Relaxed structures: SiO2

In SiO2, one Si atom in 16 (site 3 of 4) was replaced by B, Ga or Ge. All runs used one cell of 48 atoms, in which the atoms and the lattice relaxed.

SiO2 (P21/c), relaxed in r2SCAN:
{"group": "P2_1/c", "cell": {"a": 8.834, "b": 7.894, "c": 8.835, "beta": 90.26}, "sites": [["O", "2a", 0, 0, 0], ["O", "2b", 0.5, 0, 0], ["O", "4e", 0.0082, 0.2003, 0.6309], ["O", "4e", 0.1557, 0.0437, 0.252], ["O", "4e", 0.2276, 0.5794, 0.0183], ["O", "4e", 0.249, 0.1787, 0.9963], ["O", "4e", 0.27, 0.7347, 0.2785], ["O", "4e", 0.3716, 0.0738, 0.7399], ["O", "4e", 0.4983, 0.183, 0.4006], ["Si", "4e", 0.1034, 0.1304, 0.0947], ["Si", "4e", 0.1613, 0.6253, 0.8538], ["Si", "4e", 0.3427, 0.6057, 0.1573], ["Si", "4e", 0.4046, 0.1419, 0.9099]]}

B substituting for Si (site 3 of 4) in SiO2 (P21/c), 1 in 16, spin-polarized, relaxed in r2SCAN:
48
Lattice="0.0325 7.8146 0.027 0.017 0.0294 8.7606 8.7613 0.0358 0.0631" pbc="T T T"
O 2.075 3.406 0.1
O 2.457 6.544 0.056
O 6.685 1.268 0.245
Si 5.186 0.907 0.72
O 4.355 2.292 0.733
Si 1.039 6.869 0.763
O 0.127 5.541 0.864
Si 3.054 3.037 1.31
Si 7.469 4.902 1.324
O 7.738 3.533 2.137
O 3.477 4.387 2.092
O 5.242 0.362 2.248
O 6.639 5.92 2.247
O 1.288 7.464 2.246
O 2.286 2.08 2.353
Si 1.453 0.959 3.145
Si 5.765 6.92 3.15
O 8.773 1.611 3.606
Si 7.862 2.944 3.639
Si 3.516 4.871 3.637
O 4.479 6.153 3.755
O 2.038 5.257 4.127
O 6.41 2.591 4.233
O 6.688 7.422 4.358
O 2.262 0.548 4.473
O 4.042 3.673 4.575
O 8.513 4.063 4.597
Si 0.838 5.034 5.168
Si 5.194 2.781 5.267
O 0.127 6.454 5.446
O 4.522 1.344 5.609
Si 7.399 7.076 5.751
Si 3.018 0.812 5.864
O 1.387 4.398 6.544
O 6.538 5.974 6.537
O 7.485 0.629 6.566
O 5.67 3.492 6.635
O 2.197 1.873 6.747
O 3.104 7.193 6.703
Si 5.764 4.894 7.439
Si 1.396 3.083 7.466
O 8.633 2.64 7.788
O 4.27 5.431 7.766
Si 7.942 1.198 8.004
B 3.676 6.73 7.997
O 4.611 7.67 8.523
O 0.29 0.179 8.583
O 6.609 4.621 8.778

B substituting for Si (site 3 of 4) in SiO2 (P21/c), 1 in 16, spin-polarized, relaxed in PBEsol:
48
Lattice="0.0344 7.8669 0.0329 0.0072 0.0362 8.8026 8.7923 0.0381 0.0535" pbc="T T T"
O 2.067 3.404 0.106
O 2.472 6.581 0.091
O 6.698 1.277 0.22
Si 5.2 0.939 0.729
O 4.388 2.343 0.753
Si 1.054 6.911 0.783
O 0.155 5.564 0.922
Si 3.058 3.065 1.325
Si 7.501 4.945 1.319
O 7.72 3.564 2.144
O 3.461 4.438 2.094
O 6.629 5.979 2.191
O 5.268 0.393 2.262
O 1.285 7.538 2.265
O 2.313 2.1 2.385
Si 5.79 6.972 3.142
Si 1.458 0.981 3.168
O 0.01 1.608 3.556
Si 3.527 4.919 3.645
Si 7.887 2.984 3.654
O 4.5 6.206 3.756
O 2.056 5.323 4.165
O 6.446 2.62 4.286
O 6.753 7.456 4.338
O 2.254 0.547 4.503
O 4.058 3.707 4.573
O 8.551 4.117 4.593
Si 0.853 5.065 5.206
Si 5.197 2.811 5.291
O 0.135 6.483 5.518
O 4.537 1.358 5.612
Si 7.423 7.106 5.76
Si 3.037 0.794 5.895
O 6.518 6.006 6.508
O 7.481 0.613 6.577
O 1.401 4.394 6.573
O 5.625 3.529 6.683
O 3.131 7.231 6.73
O 2.222 1.865 6.792
Si 1.399 3.069 7.497
Si 5.773 4.946 7.466
O 8.656 2.626 7.794
O 4.303 5.51 7.877
Si 7.954 1.18 8.019
B 3.646 6.809 8.045
O 0.253 0.143 8.617
O 4.568 7.779 8.576
O 6.68 4.665 8.773

B substituting for Si (site 3 of 4) in SiO2 (P21/c), 1 in 16, spin-polarized, relaxed in HSE06:
48
Lattice="0.0159 7.8803 0.0325 0.0281 0.0358 8.765 8.8171 0.0173 0.0742" pbc="T T T"
O 2.053 3.375 0.13
O 6.667 1.293 0.161
Si 5.207 0.94 0.737
O 4.375 2.323 0.79
Si 1.001 6.935 0.768
O 0.127 5.591 0.914
Si 3.053 3.053 1.339
Si 7.503 4.937 1.345
O 3.426 4.433 2.09
O 7.733 3.576 2.183
O 6.675 5.983 2.233
O 1.373 7.528 2.223
O 5.367 0.399 2.256
O 2.319 2.096 2.404
Si 1.464 0.959 3.139
Si 5.809 6.984 3.138
O 8.803 1.564 3.511
Si 7.931 2.921 3.649
Si 3.553 4.931 3.624
O 4.482 6.24 3.675
O 2.108 5.298 4.207
O 6.515 2.592 4.336
O 6.713 7.43 4.382
O 2.217 0.567 4.509
O 4.172 3.748 4.516
O 8.694 3.975 4.589
Si 0.87 5.028 5.187
Si 5.24 2.827 5.287
O 0.094 6.42 5.41
O 4.507 1.405 5.588
Si 7.445 7.062 5.758
Si 3.015 0.858 5.872
O 7.597 0.545 6.565
O 1.375 4.425 6.594
O 6.568 5.987 6.551
O 5.643 3.536 6.679
O 3.14 7.292 6.725
O 2.208 1.906 6.765
Si 1.391 3.093 7.489
Si 5.782 4.939 7.484
O 8.69 2.602 7.785
O 4.329 5.526 7.837
Si 7.98 1.172 7.997
B 3.73 6.798 8.015
O 0.228 0.183 8.647
O 4.557 7.768 8.613
O 2.411 6.646 8.698
O 6.69 4.657 8.786

Ga substituting for Si (site 3 of 4) in SiO2 (P21/c), 1 in 16, spin-polarized, relaxed in r2SCAN:
48
Lattice="0.0151 8.0372 -0.0258 -0.0828 -0.0294 8.7806 8.8428 0.0164 -0.0359" pbc="T T T"
O 4.172 0.206 0.061
O 2.082 3.394 0.147
O 8.464 7.954 0.222
Si 5.222 1.242 0.754
Si 0.773 6.961 0.85
O 4.504 2.661 1.018
Si 7.406 4.993 1.297
Si 3.033 3.216 1.424
O 0.029 5.642 1.424
O 6.323 5.991 1.967
O 7.454 3.58 2.075
O 1.496 7.702 2.103
O 5.6 0.513 2.151
O 3.154 4.643 2.169
O 2.389 2.144 2.445
Si 5.752 7.146 2.935
Si 1.45 0.983 3.046
O 8.771 1.538 3.119
Si 7.983 2.908 3.442
O 4.28 6.674 3.427
Si 3.583 5.224 3.618
O 0.152 3.906 4.215
O 6.732 7.397 4.181
O 4.665 4.219 4.269
O 6.72 2.568 4.369
O 2.009 0.626 4.519
O 2.304 5.374 4.587
O 4.359 1.726 5.071
Si 5.345 3 5.077
Si 0.871 4.955 5.201
O -0.03 6.277 5.377
Si 7.374 6.984 5.601
Si 3.057 1.001 5.68
O 6.376 5.965 6.34
O 3.558 7.657 6.364
O 7.563 0.274 6.518
O 5.663 3.46 6.586
O 1.085 4.254 6.637
O 2.352 1.951 6.763
Si 5.815 4.861 7.386
Si 1.337 2.941 7.531
O -0.06 2.189 7.815
Si 7.798 0.95 7.965
O 4.394 5.283 7.981
Ga 3.384 6.737 7.959
O 1.707 6.559 8.475
O 6.393 1.457 8.575
O 6.916 4.68 8.552

Ga substituting for Si (site 3 of 4) in SiO2 (P21/c), 1 in 16, spin-polarized, relaxed in PBEsol:
48
Lattice="-0.0134 8.0222 -0.0338 -0.0526 -0.0375 8.8623 8.8925 -0.015 -0.0055" pbc="T T T"
O 2.159 3.389 0.097
O 4.197 0.167 0.198
O 8.521 7.892 0.18
Si 5.264 1.184 0.837
Si 0.77 6.943 0.827
O 4.556 2.63 1.077
Si 7.429 4.949 1.324
Si 3.069 3.202 1.414
O 0.029 5.601 1.374
O 6.382 5.985 1.996
O 7.463 3.546 2.132
O 1.441 7.694 2.105
O 3.203 4.639 2.157
O 5.736 0.536 2.262
O 2.346 2.168 2.43
Si 5.815 7.126 2.998
Si 1.424 1.002 3.056
O 8.783 1.511 3.186
Si 7.987 2.884 3.514
O 4.329 6.65 3.467
Si 3.6 5.205 3.63
O 0.092 3.929 4.267
O 4.64 4.176 4.331
O 6.807 7.317 4.257
O 1.999 0.642 4.522
O 6.722 2.545 4.456
O 2.278 5.373 4.544
O 4.365 1.67 5.158
Si 5.329 2.966 5.154
Si 0.886 4.941 5.243
O 0.002 6.272 5.502
Si 3.051 0.897 5.724
Si 7.44 6.948 5.699
O 3.491 7.502 6.313
O 6.432 5.94 6.455
O 7.634 0.289 6.593
O 1.188 4.198 6.649
O 5.64 3.441 6.675
O 2.338 1.81 6.856
Si 5.843 4.837 7.489
Si 1.394 2.896 7.586
O -0.049 2.232 7.92
Ga 3.45 6.809 8.003
Si 7.871 0.934 8.064
O 4.433 5.301 8.105
O 1.764 6.507 8.552
O 6.468 1.404 8.713
O 6.935 4.606 8.665

Ge substituting for Si (site 3 of 4) in SiO2 (P21/c), 1 in 16, relaxed in r2SCAN:
48
Lattice="-0.0161 7.924 -0.0105 -0.0316 -0.0115 8.8331 8.832 -0.0178 0.0149" pbc="T T T"
O 2.154 3.332 0.102
O 8.504 7.792 0.171
O 4.103 0.153 0.278
Si 5.224 1.164 0.849
Si 0.781 6.851 0.828
O 4.526 2.605 1.075
Si 7.383 4.862 1.338
O 0.049 5.488 1.289
Si 3.048 3.169 1.423
O 6.385 5.931 2.017
O 3.185 4.613 2.135
O 1.423 7.583 2.117
O 7.416 3.482 2.169
O 5.752 0.565 2.258
O 2.338 2.142 2.446
Si 5.813 7.066 3.011
Si 1.429 0.968 3.07
O 8.737 1.47 3.243
O 4.329 6.594 3.466
Si 7.934 2.834 3.555
Si 3.585 5.164 3.605
O 0.101 3.887 4.264
O 4.598 4.11 4.29
O 6.788 7.233 4.276
O 2.02 0.582 4.515
O 6.685 2.534 4.517
O 2.268 5.339 4.504
O 4.335 1.638 5.206
Si 5.275 2.943 5.169
Si 0.907 4.892 5.224
O 0.018 6.199 5.524
Si 3.026 0.858 5.736
Si 7.419 6.905 5.714
O 3.462 7.378 6.395
O 7.655 0.348 6.548
O 6.397 5.948 6.51
O 1.259 4.152 6.613
O 5.506 3.478 6.677
O 2.275 1.723 6.873
Si 5.788 4.835 7.502
Si 1.394 2.875 7.578
O 8.762 2.269 7.939
Si 7.835 0.956 8.034
Ge 3.464 6.834 8.044
O 4.395 5.38 8.126
O 6.397 1.337 8.637
O 1.861 6.472 8.559
O 6.837 4.539 8.68

Ge substituting for Si (site 3 of 4) in SiO2 (P21/c), 1 in 16, relaxed in PBEsol:
48
Lattice="-0.0146 7.9804 -0.012 -0.0251 -0.0133 8.8573 8.8548 -0.0162 0.0216" pbc="T T T"
O 2.17 3.361 0.095
O 8.502 7.837 0.198
O 4.076 0.173 0.298
Si 0.781 6.898 0.828
Si 5.231 1.166 0.853
O 4.551 2.623 1.087
Si 7.41 4.897 1.35
O 0.064 5.516 1.285
Si 3.06 3.182 1.427
O 6.414 5.967 2.039
O 3.185 4.632 2.146
O 1.428 7.626 2.126
O 7.442 3.503 2.176
O 5.772 0.559 2.264
O 2.342 2.145 2.442
Si 5.828 7.112 3.023
Si 1.433 0.97 3.074
O 8.755 1.471 3.255
O 4.332 6.639 3.465
Si 7.967 2.854 3.567
Si 3.604 5.192 3.616
O 0.137 3.9 4.252
O 4.648 4.152 4.287
O 6.795 7.301 4.3
O 2.037 0.584 4.521
O 2.301 5.363 4.548
O 6.724 2.558 4.552
O 4.351 1.677 5.22
Si 5.303 2.983 5.19
Si 0.915 4.912 5.238
O 0.019 6.228 5.509
Si 3.042 0.88 5.748
Si 7.449 6.953 5.732
O 3.498 7.452 6.404
O 6.42 6.008 6.544
O 7.715 0.344 6.567
O 1.229 4.175 6.645
O 5.518 3.526 6.705
O 2.274 1.737 6.887
Si 5.804 4.89 7.533
Si 1.393 2.888 7.605
O 8.787 2.272 8
Si 7.861 0.946 8.067
Ge 3.475 6.905 8.062
O 4.407 5.441 8.163
O 6.401 1.327 8.641
O 1.858 6.529 8.557
O 6.856 4.57 8.714

Ge substituting for Si (site 3 of 4) in SiO2 (P21/c), 1 in 16, relaxed in HSE06:
48
Lattice="-0.0087 7.9942 -0.0117 -0.0347 -0.013 8.8677 8.8694 -0.0096 0.0121" pbc="T T T"
O 2.177 3.355 0.077
O 8.62 7.906 0.13
O 4.2 0.127 0.21
Si 0.802 6.932 0.834
Si 5.266 1.143 0.853
O 4.529 2.565 1.073
O 0.042 5.571 1.247
Si 7.428 4.929 1.347
Si 3.059 3.159 1.404
O 6.449 5.982 2.067
O 7.505 3.55 2.176
O 3.219 4.583 2.152
O 1.38 7.654 2.159
O 5.734 0.518 2.273
O 2.308 2.135 2.391
Si 5.825 7.1 3.042
Si 1.417 0.99 3.08
O 8.778 1.528 3.292
O 4.349 6.58 3.47
Si 7.968 2.894 3.576
Si 3.584 5.163 3.62
O 0.063 3.937 4.33
O 6.774 7.299 4.324
O 4.562 4.116 4.356
O 2.066 0.638 4.505
O 6.686 2.583 4.488
O 2.25 5.362 4.49
Si 5.302 2.968 5.204
Si 0.895 4.955 5.25
O 4.385 1.647 5.284
O 0.021 6.281 5.523
Si 7.453 6.979 5.743
Si 3.036 0.899 5.756
O 3.407 7.474 6.419
O 7.662 0.352 6.587
O 6.473 5.998 6.558
O 5.593 3.522 6.694
O 1.246 4.231 6.65
O 2.273 1.8 6.85
Si 5.829 4.885 7.522
Si 1.394 2.929 7.586
O 8.804 2.306 7.926
Ge 3.491 6.892 8.048
Si 7.888 0.985 8.059
O 4.408 5.429 8.073
O 6.478 1.355 8.732
O 6.825 4.6 8.746
O 1.924 6.535 8.658
